Computed properties of Ta6VSiC4 (P-6m2)

Ta6VSiC4 was built from Ti6VSiC4 (P-6m2; itself made from Ti3C2Si by substitution) by replacing Ti by Ta.

r2SCAN: meta-GGA DFT (VASP), gave the structure
PBEsol: plane-wave DFT (GPAW), relaxed for itself
PET-OMat-S: machine-learned potential, relaxed for itself
LDA: plane-wave DFT (ABINIT), at the r2SCAN geometry

Computing times, on virtual CPUs of a shared AMD EPYC server
Method | k-points | One run
r2SCAN (VASP) | 12×12×2 | not given
r2SCAN (GPAW) | 12×12×2 | 8.3 min on 8 CPUs
PBEsol (GPAW) | 12×12×2 | 4.4 min on 8 CPUs
LDA (ABINIT) | 12×12×2 | not given
rSCAN (VASP) | 12×12×2 | not given
PET-OMat-S | n/a | under 1 s on 1 CPU
One run is the wall time to compute the 12-atom cell from scratch, at fixed geometry with those k-points, plus any analysis of its bands, orbitals and charges, which differs between methods.

r2SCAN tends to overstate a metal's moments. The formation energy's elemental references include diamond-cubic C. The density of states is a broadened average over interpolated bands, and can be 20% or more from the value at the Fermi level itself. The spins were started parallel, and another order may lie lower.

The crystal is hexagonal (P-6m2). Its primitive cell in POSCAR format:
Ta6VSiC4
1.0
1.5624 0 2.7061
-3.1248 0 0
0 -18.5853 0
C Si Ta V
4 1 6 1
Direct
0.3333 0.6667 0.1724
0.6667 0.3333 0.6866
0.3333 0.6667 0.8276
0.6667 0.3333 0.3134
0 0 0
0.6667 0.3333 0.1058
0.3333 0.6667 0.6193
0.3333 0.6667 0.3807
0.6667 0.3333 0.8942
0 0 0.2429
0 0 0.7571
0 0 0.5

Property | r2SCAN | PBEsol | PET-OMat-S | LDA
Formation energy (eV/atom) | −0.529 | −0.491 | −0.491 | n/a
Spin moment per atom (μB) | 0.19 | 0.11 | n/a | 0.10
Volume per atom (Å³) | 13.10 | 12.84 | 13.12 | n/a
Bulk modulus (GPa) | n/a | n/a | 239 | n/a
Density of states within 0.4 eV of E_F (states/eV per atom) | 0.44 | 0.58 | n/a | 0.62

It has no band gap in r2SCAN, and the states at the Fermi level are mainly Ta d and V d.

At 0 K, PET-OMat-S finds no imaginary vibration in a supercell of 48 atoms.